Relaxed structures: Ba2TiPbO6

In Ba2TiPbO6, one Pb atom in 4 was replaced by Ni or In. All runs used one cell of 40 atoms, in which the atoms and the lattice relaxed.

Ni substituting for Pb in Ba2TiPbO6 (Fm-3m), 1 in 4, relaxed in PBEsol (VASP):
40
Lattice="-5.8092 -5.7905 -0.0133 0.0187 0.0001 8.2026 -5.8095 5.7908 -0.0132" pbc="T T T"
O -7.169 -4.405 -0.002
O -10.199 -1.389 -0.012
O -10.199 1.385 -0.012
O -7.169 4.401 -0.002
Ti -5.801 -0.002 0.204
O -11.586 -0.002 1.949
Ba -8.721 -0.002 2.014
O -5.85 -0.002 2.018
Ba -5.75 -2.881 2.079
Ba -5.75 2.877 2.079
O -2.914 -2.873 2.164
Ba -2.948 -0.002 2.15
O -2.914 2.869 2.164
O -7.283 -1.435 4.044
O -7.283 1.43 4.044
O -4.276 -4.235 4.09
Ti -8.541 -2.742 4.079
O -1.535 -1.527 4.095
O -4.523 -1.315 4.053
Pb -11.603 -0.002 4.093
Ni -5.793 -0.002 4.084
O -4.523 1.312 4.054
O -1.535 1.522 4.096
Ti -8.54 2.738 4.079
O -4.276 4.231 4.09
O -5.837 -0.002 5.911
O -2.894 -2.885 6.017
Ba -3.027 -0.002 6.04
O -2.894 2.881 6.017
Ba -5.738 -2.792 6.096
Ba -5.738 2.788 6.096
O -11.572 -0.002 6.225
Ba -8.628 -0.002 6.151
Pb -8.673 -2.913 8.179
O -7.147 -1.364 8.15
O -4.418 -1.361 8.173
Ti 0 -0.002 8.181
O -7.147 1.36 8.15
O -4.418 1.357 8.173
Pb -8.673 2.909 8.179

In substituting for Pb in Ba2TiPbO6 (Fm-3m), 1 in 4, relaxed in PBEsol (VASP):
{"group": "Pm-3m", "cell": {"a": 8.251}, "sites": [["Ba", "8g", 0.2527, 0.2527, 0.2527], ["In", "1b", 0.5, 0.5, 0.5], ["O", "6e", 0, 0, 0.2378], ["O", "6f", 0.2365, 0.5, 0.5], ["O", "12h", 0, 0.2615, 0.5], ["Pb", "3d", 0, 0, 0.5], ["Ti", "1a", 0, 0, 0], ["Ti", "3c", 0, 0.5, 0.5]]}
